Relaxed structures: ZnTe

Shear strain was applied to ZnTe between [1-100] and [11-20]. The strain is the decrease of the right angle between them, in hundredths of a radian. Only the atoms relaxed in the strained cells.

ZnTe (P63mc), relaxed in BLYP (SIESTA):
{"group": "P6_3mc", "cell": {"a": 4.434, "c": 7.245}, "sites": [["Te", "2b", "1/3", "2/3", 0.3802], ["Zn", "2b", "1/3", "2/3", 0.0048]]}

ZnTe (P63mc), +1.12% shear strain between [1-100] and [11-20], relaxed in r2SCAN (VASP):
{"group": "P2_1", "cell": {"a": 4.292, "b": 7.096, "c": 4.313, "beta": 119.52}, "sites": [["Te", "2a", 0.3333, 0.6207, 0.6696], ["Zn", "2a", 0.3334, 0.9943, 0.6659]]}

ZnTe (P63mc), +1.12% shear strain between [1-100] and [11-20], relaxed in PBEsol (VASP):
{"group": "P2_1", "cell": {"a": 4.26, "b": 7.046, "c": 4.28, "beta": 119.52}, "sites": [["Te", "2a", 0.3332, 0.6207, 0.6691], ["Zn", "2a", 0.3334, 0.9943, 0.6668]]}

ZnTe (P63mc), +1.12% shear strain between [1-100] and [11-20], relaxed in HSE06 (VASP):
{"group": "P2_1", "cell": {"a": 4.314, "b": 7.128, "c": 4.335, "beta": 119.52}, "sites": [["Te", "2a", 0.3333, 0.6205, 0.6692], ["Zn", "2a", 0.3333, 0.9945, 0.6664]]}

ZnTe (P63mc), +1.12% shear strain between [1-100] and [11-20], relaxed in BLYP (SIESTA):
{"group": "P2_1", "cell": {"a": 4.412, "b": 7.246, "c": 4.434, "beta": 119.52}, "sites": [["Te", "2a", 0.3333, 0.6199, 0.6694], ["Zn", "2a", 0.3333, 0.9951, 0.6661]]}

ZnTe (P63mc), +2.25% shear strain between [1-100] and [11-20], relaxed in r2SCAN (VASP):
{"group": "P2_1", "cell": {"a": 4.271, "b": 7.096, "c": 4.313, "beta": 119.03}, "sites": [["Te", "2a", 0.332, 0.6207, 0.6715], ["Zn", "2a", 0.3348, 0.9943, 0.6665]]}

ZnTe (P63mc), +2.25% shear strain between [1-100] and [11-20], relaxed in PBEsol (VASP):
{"group": "P2_1", "cell": {"a": 4.239, "b": 7.046, "c": 4.281, "beta": 119.03}, "sites": [["Te", "2a", 0.3332, 0.6207, 0.6721], ["Zn", "2a", 0.3334, 0.9943, 0.6659]]}

ZnTe (P63mc), +2.25% shear strain between [1-100] and [11-20], relaxed in HSE06 (VASP):
{"group": "P2_1", "cell": {"a": 4.293, "b": 7.128, "c": 4.335, "beta": 119.03}, "sites": [["Te", "2a", 0.3331, 0.6205, 0.672], ["Zn", "2a", 0.3334, 0.9945, 0.6658]]}

ZnTe (P63mc), +2.25% shear strain between [1-100] and [11-20], relaxed in BLYP (SIESTA):
{"group": "P2_1", "cell": {"a": 4.39, "b": 7.246, "c": 4.434, "beta": 119.03}, "sites": [["Te", "2a", 0.3331, 0.6199, 0.6725], ["Zn", "2a", 0.3335, 0.9951, 0.665]]}

ZnTe (P63mc), +3.38% shear strain between [1-100] and [11-20], relaxed in r2SCAN (VASP):
{"group": "P2_1", "cell": {"a": 4.25, "b": 7.096, "c": 4.314, "beta": 118.54}, "sites": [["Te", "2a", 0.3319, 0.6207, 0.6747], ["Zn", "2a", 0.3348, 0.9943, 0.6652]]}

ZnTe (P63mc), +3.38% shear strain between [1-100] and [11-20], relaxed in PBEsol (VASP):
{"group": "P2_1", "cell": {"a": 4.218, "b": 7.046, "c": 4.281, "beta": 118.54}, "sites": [["Te", "2a", 0.3328, 0.6207, 0.6748], ["Zn", "2a", 0.3336, 0.9943, 0.6656]]}

ZnTe (P63mc), +3.38% shear strain between [1-100] and [11-20], relaxed in HSE06 (VASP):
{"group": "P2_1", "cell": {"a": 4.271, "b": 7.128, "c": 4.335, "beta": 118.54}, "sites": [["Te", "2a", 0.3328, 0.6206, 0.6744], ["Zn", "2a", 0.3337, 0.9944, 0.6656]]}

ZnTe (P63mc), +3.38% shear strain between [1-100] and [11-20], relaxed in BLYP (SIESTA):
{"group": "P2_1", "cell": {"a": 4.369, "b": 7.246, "c": 4.434, "beta": 118.54}, "sites": [["Te", "2a", 0.3325, 0.6199, 0.6751], ["Zn", "2a", 0.3339, 0.9951, 0.6646]]}
